Crystal record: RbLiH2Br3Cl (P1)

This crystal was derived from RbLiH2Cl4 (I222) by replacing 75% of the Cl by Br in an ordered pattern.

Method
Structure relaxed by PBEsol in the program GPAW. Relaxed separately: the machine-learned potential PET-MAD-S 1.6.

Computing times, on virtual CPUs of a shared Intel Xeon server
Method | k-points | One run
PBEsol (GPAW) | 6×6×6 | 4.2 min on 2 CPUs
PET-MAD-S 1.6 | n/a | under 1 s on 1 CPU
One run is the wall time to compute the 8-atom cell from scratch, at fixed geometry with those k-points, plus any analysis of its bands, orbitals and charges, which differs between methods.

The formation energy's elemental references include the Br2 molecule.

Properties
Property | PBEsol | PET-MAD-S 1.6
Band gap (eV) | 4.50 | n/a
Formation energy (eV/atom) | −1.141 | −1.205
Volume per atom (Å³) | 25.64 | 26.51
Bulk modulus (GPa) | 12 | 12
Harmonic-mean electron mass (m_e) | 0.393 | n/a
Shear modulus (GPa) | 5 | 6
Debye temperature from elasticity (K) | 152 | 158

In PBEsol the gap is direct; the valence edge is mainly Br p. The hybrid HSE06 in the program VASP has no result, as it relaxes the crystal to another structure.

Stability
At 0 K, PBEsol finds no imaginary vibration at the zone centre.

Structure
The crystal is triclinic (P1). Its primitive cell in extended XYZ format, in Å:
8
Lattice="-2.9911 3.9359 4.318 2.9524 -3.9997 4.3468 3.0063 4.0093 -4.3717" pbc="T T T"
H 0.141 4.065 1.43
H 2.942 -0.036 2.851
Li 2.963 3.969 0.014
Br 1.298 2.839 -1.574
Br 1.647 1.058 2.775
Br 1.686 -1.09 5.904
Cl 1.284 5 1.456
Rb 2.897 3.953 4.276

Rb has 6 Br at 3.44 to 3.51 and 2 Cl at 3.41 to 3.58 Å; Li has 3 Br at 2.53 to 2.58 and 1 Cl at 2.44 Å.